Relaxed structures: Ga3Al3N5P

One point defect at a time was put into Ga3Al3N5P: Al vacancy (next to 4 N); Al-on-Ga antisite (site 1 of 3); Ga vacancy (site 3 of 3). The perfect cell has 36 atoms. Its lattice was held, and the atoms relaxed.

Ga3Al3N5P (Cm), relaxed in r2SCAN:
{"group": "Cm", "cell": {"a": 12.132, "b": 3.257, "c": 7.713, "beta": 105.22}, "sites": [["Al", "2a", 0.0423, 0.5, 0.1365], ["Al", "2a", 0.3026, 0, 0.0716], ["Al", "2a", 0.4397, 0.5, 0.3936], ["Ga", "2a", 0.1035, 0.5, 0.6896], ["Ga", "2a", 0.2218, 0, 0.4351], ["Ga", "2a", 0.3911, 0.5, 0.7795], ["N", "2a", 0.007, 0, 0.6381], ["N", "2a", 0.0595, 0, 0.2738], ["N", "2a", 0.2384, 0.5, 0.5853], ["N", "2a", 0.356, 0, 0.3243], ["N", "2a", 0.4098, 0, 0.9355], ["P", "2a", 0.1783, 0.5, 0.9872]]}

A neutral Al vacancy (next to 4 N) in Ga3Al3N5P (Cm), 36-atom cell, relaxed in r2SCAN:
35
Lattice="-2.0387 0 7.4384 -6.066 -4.886 -0.0115 6.066 -4.886 0.0115" pbc="T T T"
Al -2.592 -4.886 0.537
Al 3.613 -6.435 0.608
Al 3.613 -3.337 0.608
Al 0.238 -8.156 1.081
Al 0.156 -4.886 1.077
Al 0.238 -1.616 1.081
N -5.622 -4.886 1.93
N 0.172 -6.513 2.065
N 0.172 -3.259 2.065
N -2.545 -7.924 2.348
N -2.545 -1.848 2.348
N -2.378 -4.886 2.381
Al -1.547 -6.501 2.918
Al -1.547 -3.271 2.918
Ga 1.849 -6.516 3.249
Ga -4.224 -4.886 3.236
Ga 1.849 -3.257 3.249
N -4.364 -6.512 4.377
N 1.707 -4.886 4.375
N -4.364 -3.26 4.377
N -1.234 -6.499 4.747
N -1.234 -3.273 4.747
N -7.218 -4.886 4.921
Ga -0.171 -8.145 5.001
Ga -0.171 -1.627 5.001
Ga -0.145 -4.886 5.07
Ga -2.935 -6.52 5.809
Ga 3.176 -4.886 5.79
Ga -2.935 -3.252 5.809
N -2.991 -8.157 6.983
N -3.043 -4.886 6.982
N -2.991 -1.615 6.983
P 0.109 -8.028 7.27
P 0.072 -4.886 7.323
P 0.109 -1.744 7.27

A neutral Al vacancy (next to 4 N) in Ga3Al3N5P (Cm), 36-atom cell, relaxed in PBEsol:
35
Lattice="-2.0421 0 7.4461 -6.0658 -4.8836 -0.0087 6.0658 -4.8836 0.0087" pbc="T T T"
Al -2.615 -4.884 0.531
Al 3.624 -6.418 0.611
Al 3.624 -3.349 0.611
Al 0.244 -8.149 1.083
Al 0.141 -4.884 1.084
Al 0.244 -1.619 1.083
N -5.618 -4.884 1.935
N 0.173 -6.51 2.077
N 0.173 -3.257 2.077
N -2.546 -7.927 2.357
N -2.383 -4.884 2.381
N -2.546 -1.84 2.357
Al -1.551 -6.498 2.924
Al -1.551 -3.269 2.924
Ga -4.22 -4.884 3.242
Ga 1.847 -6.51 3.251
Ga 1.847 -3.257 3.251
N -4.363 -6.51 4.383
N 1.707 -4.884 4.381
N -4.363 -3.257 4.383
N -1.238 -6.493 4.758
N -1.238 -3.274 4.758
N -7.217 -4.884 4.927
Ga -0.173 -8.141 4.996
Ga -0.173 -1.626 4.996
Ga -0.145 -4.884 5.07
Ga -2.94 -6.516 5.82
Ga 3.179 -4.884 5.793
Ga -2.94 -3.251 5.82
N -2.984 -8.155 6.984
N -3.055 -4.884 6.986
N -2.984 -1.612 6.984
P 0.103 -7.992 7.267
P 0.054 -4.884 7.326
P 0.103 -1.775 7.267

A neutral Al-on-Ga antisite (site 1 of 3) in Ga3Al3N5P (Cm), 36-atom cell, relaxed in r2SCAN:
36
Lattice="-2.0387 0 7.4384 -6.066 -4.886 -0.0115 6.066 -4.886 0.0115" pbc="T T T"
Al 3.522 -6.51 0.542
Al -2.537 -4.886 0.529
Al 3.522 -3.262 0.542
Al 0.235 -8.144 1.014
Al 0.245 -4.886 1.011
Al 0.235 -1.628 1.014
N 0.162 -6.515 2.035
N -5.905 -4.886 2.026
N 0.162 -3.257 2.035
N -2.411 -8.144 2.417
N -2.41 -4.886 2.41
N -2.411 -1.628 2.417
Al -1.535 -6.515 2.929
Al 4.533 -4.886 2.941
Al -1.535 -3.257 2.929
Ga 1.798 -6.512 3.245
Ga -4.262 -4.886 3.23
Ga 1.798 -3.26 3.245
N -4.363 -6.514 4.349
N -4.363 -3.258 4.349
N 1.648 -4.886 4.375
N -1.186 -6.475 4.749
N -7.287 -4.886 4.739
N -1.186 -3.297 4.749
Ga -0.149 -8.137 5.135
Al -0.159 -4.886 5.097
Ga -0.149 -1.635 5.135
Ga -2.901 -6.51 5.794
Ga 3.139 -4.886 5.807
Ga -2.901 -3.262 5.794
N -3.002 -8.14 6.954
N -3 -4.886 6.957
N -3.002 -1.632 6.954
P -5.914 -6.514 7.339
P 0.154 -4.886 7.329
P -5.914 -3.258 7.339

A neutral Al-on-Ga antisite (site 1 of 3) in Ga3Al3N5P (Cm), 36-atom cell, relaxed in PBEsol:
36
Lattice="-2.0421 0 7.4461 -6.0658 -4.8836 -0.0087 6.0658 -4.8836 0.0087" pbc="T T T"
Al 3.526 -6.506 0.54
Al -2.534 -4.884 0.529
Al 3.526 -3.261 0.54
Al 0.234 -8.139 1.019
Al 0.244 -4.884 1.016
Al 0.234 -1.628 1.019
N 0.161 -6.511 2.043
N -5.904 -4.884 2.037
N 0.161 -3.256 2.043
N -2.417 -8.14 2.422
N -2.416 -4.884 2.415
N -2.417 -1.627 2.422
Al -1.541 -6.513 2.933
Al 4.527 -4.884 2.943
Al -1.541 -3.255 2.933
Ga 1.797 -6.509 3.246
Ga -4.264 -4.884 3.233
Ga 1.797 -3.258 3.246
N -4.362 -6.511 4.356
N 1.654 -4.884 4.378
N -4.362 -3.256 4.356
N -1.191 -6.475 4.758
N -7.287 -4.884 4.751
N -1.191 -3.292 4.758
Ga -0.149 -8.133 5.133
Al -0.159 -4.884 5.093
Ga -0.149 -1.634 5.133
Ga -2.903 -6.507 5.802
Ga 3.138 -4.884 5.812
Ga -2.903 -3.26 5.802
N -3 -8.136 6.956
N -2.998 -4.884 6.958
N -3 -1.631 6.956
P -5.922 -6.512 7.344
P 0.145 -4.884 7.329
P -5.922 -3.256 7.344

A neutral Ga vacancy (site 3 of 3) in Ga3Al3N5P (Cm), 36-atom cell, relaxed in r2SCAN:
35
Lattice="-2.0387 0 7.4384 -6.066 -4.886 -0.0115 6.066 -4.886 0.0115" pbc="T T T"
Al -2.436 -4.886 0.549
Al 3.541 -6.561 0.577
Al 3.541 -3.211 0.577
Al 0.182 -8.123 1.047
Al 0.249 -4.886 1.04
Al 0.182 -1.649 1.047
N -5.896 -4.886 1.997
N 0.182 -6.514 2.059
N 0.182 -3.258 2.059
N -2.435 -8.143 2.422
N -2.399 -4.886 2.41
N -2.435 -1.629 2.422
Al -1.529 -6.522 2.934
Al 4.51 -4.886 2.93
Al -1.529 -3.25 2.934
Ga 1.814 -6.523 3.271
Ga -4.288 -4.886 3.254
Ga 1.814 -3.249 3.271
N 1.482 -4.886 4.137
N -4.329 -6.518 4.357
N -4.329 -3.254 4.357
N -7.015 -4.886 4.589
N -1.217 -6.531 4.753
N -1.217 -3.241 4.753
Ga -0.177 -4.886 5.046
Ga -0.134 -8.148 5.072
Ga -0.134 -1.624 5.072
Ga -2.896 -6.546 5.802
Ga -2.896 -3.226 5.802
N -2.966 -4.886 6.945
N -3.039 -7.879 7.13
N -3.039 -1.893 7.13
P -5.99 -6.425 7.305
P 0.155 -4.886 7.287
P -5.99 -3.347 7.305

A neutral Ga vacancy (site 3 of 3) in Ga3Al3N5P (Cm), 36-atom cell, relaxed in PBEsol:
35
Lattice="-2.0421 0 7.4461 -6.0658 -4.8836 -0.0087 6.0658 -4.8836 0.0087" pbc="T T T"
Al -2.433 -4.884 0.549
Al 3.538 -6.556 0.574
Al 3.538 -3.211 0.574
Al 0.247 -4.884 1.048
Al 0.178 -8.12 1.052
Al 0.178 -1.647 1.052
N -5.894 -4.884 2.011
N 0.184 -6.513 2.066
N 0.184 -3.254 2.066
N -2.441 -8.138 2.427
N -2.406 -4.884 2.417
N -2.441 -1.63 2.427
Al -1.532 -6.519 2.937
Al 4.503 -4.884 2.931
Al -1.532 -3.248 2.937
Ga 1.813 -6.516 3.273
Ga -4.289 -4.884 3.259
Ga 1.813 -3.251 3.273
N 1.486 -4.884 4.148
N -4.325 -6.518 4.362
N -4.325 -3.249 4.362
N -7.015 -4.884 4.599
N -1.219 -6.528 4.76
N -1.219 -3.239 4.76
Ga -0.18 -4.884 5.045
Ga -0.13 -8.141 5.071
Ga -0.13 -1.626 5.071
Ga -2.897 -6.538 5.808
Ga -2.897 -3.229 5.808
N -2.964 -4.884 6.947
N -3.04 -7.872 7.13
N -3.04 -1.895 7.13
P -5.999 -6.421 7.311
P 0.141 -4.884 7.288
P -5.999 -3.347 7.311
